Relaxed structures: LiInPb2O6

In LiInPb2O6, one In atom in 4 was replaced by Sn or Hg. All runs used one cell of 40 atoms, in which the atoms and the lattice relaxed.

LiInPb2O6 (R3), relaxed in r2SCAN:
{"group": "R3", "cell": {"a": 5.512, "c": 14.606}, "sites": [["In", "3a", 0, 0, 0.5036], ["Li", "3a", 0, 0, 0.999], ["O", "9b", 0.0018, 0.7018, 0.1107], ["O", "9b", 0.002, 0.2965, 0.6092], ["Pb", "3a", 0, 0, 0.2172], ["Pb", "3a", 0, 0, 0.7158]]}

LiInPb2O6 (R3), relaxed in PBEsol:
{"group": "R3", "cell": {"a": 5.516, "c": 14.596}, "sites": [["In", "3a", 0, 0, 0.5036], ["Li", "3a", 0, 0, 0.9999], ["O", "9b", 0.0038, 0.7047, 0.1101], ["O", "9b", 0.0042, 0.2977, 0.6092], ["Pb", "3a", 0, 0, 0.2178], ["Pb", "3a", 0, 0, 0.7162]]}

LiInPb2O6 (R3), relaxed in r2SCAN+rVV10:
{"group": "R3", "cell": {"a": 5.494, "c": 14.512}, "sites": [["In", "3a", 0, 0, 0.5032], ["Li", "3a", 0, 0, 0.9998], ["O", "9b", 0.0027, 0.7037, 0.1102], ["O", "9b", 0.0044, 0.2984, 0.6092], ["Pb", "3a", 0, 0, 0.218], ["Pb", "3a", 0, 0, 0.7162]]}

Sn substituting for In in LiInPb2O6 (R3), 1 in 4, relaxed in r2SCAN:
{"group": "R3", "cell": {"a": 11.037, "c": 14.694}, "sites": [["In", "9b", 0.0024, 0.5014, 0.496], ["Li", "3a", 0, 0, 0.9998], ["Li", "9b", 0.0027, 0.5018, 0.0047], ["O", "9b", 0.0023, 0.3533, 0.3905], ["O", "9b", 0.003, 0.6499, 0.89], ["O", "9b", 0.0158, 0.1878, 0.2237], ["O", "9b", 0.0171, 0.8311, 0.7246], ["O", "9b", 0.1441, 0.1433, 0.3927], ["O", "9b", 0.1509, 0.0012, 0.889], ["O", "9b", 0.1687, 0.6868, 0.7253], ["O", "9b", 0.1716, 0.0137, 0.5519], ["Pb", "3a", 0, 0, 0.2779], ["Pb", "3a", 0, 0, 0.7831], ["Pb", "9b", 0.0014, 0.5021, 0.2847], ["Pb", "9b", 0.0027, 0.5009, 0.7832], ["Sn", "3a", 0, 0, 0.4888]]}

Sn substituting for In in LiInPb2O6 (R3), 1 in 4, relaxed in PBEsol:
{"group": "R3", "cell": {"a": 11.044, "c": 14.683}, "sites": [["In", "9b", 0.0023, 0.5014, 0.496], ["Li", "3a", 0, 0, 0.999], ["Li", "9b", 0.0025, 0.5016, 0.0036], ["O", "9b", 0.0032, 0.3538, 0.3905], ["O", "9b", 0.0039, 0.6494, 0.8906], ["O", "9b", 0.0163, 0.1889, 0.2243], ["O", "9b", 0.0166, 0.8301, 0.7246], ["O", "9b", 0.1439, 0.1439, 0.3924], ["O", "9b", 0.1494, 0.0002, 0.8896], ["O", "9b", 0.1697, 0.6873, 0.7253], ["O", "9b", 0.1728, 0.0152, 0.5526], ["Pb", "3a", 0, 0, 0.2777], ["Pb", "3a", 0, 0, 0.7827], ["Pb", "9b", 0.0012, 0.5021, 0.2844], ["Pb", "9b", 0.0028, 0.5009, 0.7828], ["Sn", "3a", 0, 0, 0.489]]}

Sn substituting for In in LiInPb2O6 (R3), 1 in 4, relaxed in r2SCAN+rVV10:
{"group": "R3", "cell": {"a": 11.001, "c": 14.589}, "sites": [["In", "9b", 0.0024, 0.5015, 0.4966], ["Li", "3a", 0, 0, 0.9991], ["Li", "9b", 0.0025, 0.5018, 0.0033], ["O", "9b", 0.0003, 0.8561, 0.3926], ["O", "9b", 0.0034, 0.6494, 0.8907], ["O", "9b", 0.0037, 0.3536, 0.3905], ["O", "9b", 0.0161, 0.8297, 0.7246], ["O", "9b", 0.0164, 0.189, 0.2244], ["O", "9b", 0.1499, 0.0008, 0.8896], ["O", "9b", 0.1702, 0.6873, 0.7254], ["O", "9b", 0.1723, 0.0149, 0.5528], ["Pb", "3a", 0, 0, 0.2773], ["Pb", "3a", 0, 0, 0.7822], ["Pb", "9b", 0.0014, 0.502, 0.2843], ["Pb", "9b", 0.0027, 0.5009, 0.7823], ["Sn", "3a", 0, 0, 0.4892]]}

Hg substituting for In in LiInPb2O6 (R3), 1 in 4, spin-polarized, relaxed in r2SCAN:
{"group": "R3", "cell": {"a": 11.063, "c": 14.605}, "sites": [["Hg", "3a", 0, 0, 0.5026], ["In", "9b", 0.1661, 0.3335, 0.8298], ["Li", "3a", 0, 0, 0.0008], ["Li", "9b", 0.1661, 0.3367, 0.334], ["O", "9b", 0.0007, 0.6509, 0.8884], ["O", "9b", 0.0014, 0.8482, 0.388], ["O", "9b", 0.0017, 0.1494, 0.8887], ["O", "9b", 0.0158, 0.1822, 0.2226], ["O", "9b", 0.0198, 0.8334, 0.7233], ["O", "9b", 0.0199, 0.3343, 0.7244], ["O", "9b", 0.1592, 0.4718, 0.2252], ["O", "9b", 0.1679, 0.686, 0.7241], ["Pb", "3a", 0, 0, 0.2864], ["Pb", "3a", 0, 0, 0.7818], ["Pb", "9b", 0.001, 0.5007, 0.7831], ["Pb", "9b", 0.1674, 0.8313, 0.6174]]}

Hg substituting for In in LiInPb2O6 (R3), 1 in 4, spin-polarized, relaxed in PBEsol:
{"group": "R3", "cell": {"a": 11.069, "c": 14.598}, "sites": [["Hg", "3a", 0, 0, 0.5004], ["In", "9b", 0.0002, 0.4996, 0.4964], ["Li", "3a", 0, 0, 0.9996], ["Li", "9b", 0.1663, 0.3366, 0.3335], ["O", "9b", 0.0005, 0.3529, 0.391], ["O", "9b", 0.0021, 0.6504, 0.8894], ["O", "9b", 0.0024, 0.8492, 0.3882], ["O", "9b", 0.0024, 0.1489, 0.8894], ["O", "9b", 0.0163, 0.1843, 0.2234], ["O", "9b", 0.019, 0.8321, 0.7235], ["O", "9b", 0.1617, 0.4734, 0.2253], ["O", "9b", 0.169, 0.6866, 0.7243], ["Pb", "3a", 0, 0, 0.2852], ["Pb", "3a", 0, 0, 0.7813], ["Pb", "9b", 0.0012, 0.5007, 0.7826], ["Pb", "9b", 0.1671, 0.8315, 0.617]]}

Hg substituting for In in LiInPb2O6 (R3), 1 in 4, spin-polarized, relaxed in r2SCAN+rVV10:
{"group": "R3", "cell": {"a": 11.027, "c": 14.506}, "sites": [["Hg", "3a", 0, 0, 0.5032], ["In", "9b", 0.1661, 0.3335, 0.8302], ["Li", "3a", 0, 0, 0.0002], ["Li", "9b", 0.1661, 0.3364, 0.3334], ["O", "9b", 0.0002, 0.3526, 0.391], ["O", "9b", 0.0013, 0.6504, 0.889], ["O", "9b", 0.0021, 0.149, 0.8892], ["O", "9b", 0.0027, 0.8486, 0.3882], ["O", "9b", 0.0163, 0.1831, 0.2231], ["O", "9b", 0.0188, 0.8322, 0.7232], ["O", "9b", 0.1595, 0.4715, 0.2255], ["O", "9b", 0.1691, 0.6863, 0.7241], ["Pb", "3a", 0, 0, 0.2861], ["Pb", "3a", 0, 0, 0.781], ["Pb", "9b", 0.001, 0.5007, 0.7823], ["Pb", "9b", 0.1673, 0.8313, 0.6169]]}
